Triclinic SbAsTe3 from first principles

SbAsTe3 was built from BiAsTe3 (P21/m) by replacing Bi by Sb, then rearranging the As and Sb atoms into a pattern of space group P1.

How was it computed?
Structure relaxed by r2SCAN in the program VASP. Also run on that structure: the hybrid HSE06 (VASP). Relaxed separately: PBEsol (VASP).

Computing times, on virtual CPUs of a shared Intel Xeon server
Method | k-points | One run
r2SCAN (VASP) | 3×3×3 | not given
r2SCAN (GPAW) | 3×3×3 | 36 min on 8 CPUs
PBEsol (VASP) | 3×3×3 | not given
TASK (GPAW) | 3×3×3 | 8.7 min on 8 CPUs
Hartree-Fock (VASP) | 2×2×2 | not given
HSE06 (VASP) | 2×2×2 | not given
One run is the wall time to compute the 20-atom cell from scratch, at fixed geometry with those k-points, plus any analysis of its bands, orbitals and charges, which differs between methods.

Spin-orbit coupling is left out of the properties listed below, though the crystal holds Sb and Te.

Where are the atoms?
The crystal is triclinic (P1). Its primitive cell in POSCAR format:
SbAsTe3
1.0
-7.4517 4.185 0.0489
7.4528 4.1877 -0.0497
2.2965 -4.185 -10.7772
As Sb Te
4 4 12
Direct
0.9725 0.2475 0.5103
0.2421 0.3651 0.8608
0.722 0.839 0.8549
0.2473 0.1266 0.125
0.4897 0.7527 0.5022
0.5045 0.2431 0.5014
0.0077 0.749 0.5015
0.7724 0.6379 0.1539
0.9485 0.4613 0.6654
0.4485 0.9734 0.6689
0.5792 0.0425 0.3462
0.0515 0.5239 0.3364
0.995 0.7623 0.9796
0.4686 0.237 0.9822
0.5047 0.7476 0.9963
0.025 0.2524 0.0098
0.5506 0.5238 0.3226
0.0526 0.0292 0.3259
0.9549 0.9987 0.6679
0.4626 0.4869 0.6889

What does the calculation predict?
Method | Band gap (eV) | Formation energy (eV/atom) | Volume per atom (Å³)
r2SCAN | 0.19 | −0.029 | 33.58
HSE06 | 0.38 | n/a | n/a
PBEsol | 0.00 | −0.024 | 31.14

Hartree-Fock typically makes a semiconductor's gap 5.9 eV too wide. Hartree-Fock in the program VASP disagrees on the band gap, giving 4.17 eV.

What is known of its stability?
At 0 K, the machine-learned potential PET-OMat-S+D3(BJ) finds no imaginary vibration in a supercell of 80 atoms.